Relaxed structures: TaVMoSi6

Biaxial strain was applied to TaVMoSi6 in the (001) plane. Positive strain is tensile. Indices refer to the conventional cell of the ordered crystal (P2). The atoms and the rest of the lattice relaxed, so that the only stress is the imposed one.

TaVMoSi6 (P2), relaxed in PBE (GPAW):
{"group": "P2", "cell": {"a": 4.677, "b": 6.497, "c": 4.686, "beta": 119.49}, "sites": [["Mo", "1b", 0, 0.666, 0.5], ["Si", "2e", 0.1555, 0.9977, 0.3178], ["Si", "2e", 0.164, 0.3298, 0.8407], ["Si", "2e", 0.3257, 0.6724, 0.157], ["Ta", "1d", 0.5, 0.3329, 0.5], ["V", "1c", 0.5, 0.0013, 0]]}

TaVMoSi6 (P2), -2.4% biaxial strain in the (001) plane, relaxed in PBE (GPAW):
{"group": "P2", "cell": {"a": 4.565, "b": 6.341, "c": 4.705, "beta": 118.56}, "sites": [["Mo", "1b", 0, 0.6645, 0.5], ["Si", "2e", 0.1531, 0.998, 0.3141], ["Si", "2e", 0.1661, 0.3298, 0.8436], ["Si", "2e", 0.3255, 0.6722, 0.1558], ["Ta", "1d", 0.5, 0.3341, 0.5], ["V", "1c", 0.5, 0.0013, 0]]}

TaVMoSi6 (P2), -1.2% biaxial strain in the (001) plane, relaxed in PBE (GPAW):
{"group": "P2", "cell": {"a": 4.621, "b": 6.419, "c": 4.694, "beta": 119.03}, "sites": [["Mo", "1b", 0, 0.6653, 0.5], ["Si", "2e", 0.1543, 0.9979, 0.316], ["Si", "2e", 0.1651, 0.3298, 0.8421], ["Si", "2e", 0.3256, 0.6723, 0.1563], ["Ta", "1d", 0.5, 0.3335, 0.5], ["V", "1c", 0.5, 0.0013, 0]]}

TaVMoSi6 (P2), +1.2% biaxial strain in the (001) plane, relaxed in PBE (GPAW):
{"group": "P2", "cell": {"a": 4.681, "b": 6.575, "c": 4.712, "beta": 119.48}, "sites": [["Mo", "1c", 0.5, 0.6668, 0], ["Si", "2e", 0.1628, 0.9975, 0.8434], ["Si", "2e", 0.1681, 0.6724, 0.3258], ["Si", "2e", 0.3236, 0.3299, 0.1629], ["Ta", "1b", 0, 0.3323, 0.5], ["V", "1d", 0.5, 0.0013, 0.5]]}

TaVMoSi6 (P2), +2.4% biaxial strain in the (001) plane, relaxed in PBE (GPAW):
{"group": "P2", "cell": {"a": 4.678, "b": 6.652, "c": 4.71, "beta": 118.65}, "sites": [["Mo", "1c", 0.5, 0.6675, 0], ["Si", "2e", 0.1633, 0.9973, 0.8423], ["Si", "2e", 0.1675, 0.6724, 0.3258], ["Si", "2e", 0.3239, 0.3301, 0.1618], ["Ta", "1b", 0, 0.3317, 0.5], ["V", "1d", 0.5, 0.0012, 0.5]]}

TaVMoSi6 (P2), +2.4% biaxial strain in the (001) plane, other dimensions held, relaxed in PBE (GPAW):
{"group": "P2", "cell": {"a": 4.713, "b": 6.652, "c": 4.747, "beta": 119.17}, "sites": [["Mo", "1c", 0.5, 0.6672, 0], ["Si", "2e", 0.163, 0.9974, 0.8431], ["Si", "2e", 0.1678, 0.6722, 0.3258], ["Si", "2e", 0.3238, 0.3302, 0.1623], ["Ta", "1b", 0, 0.3319, 0.5], ["V", "1d", 0.5, 0.0013, 0.5]]}
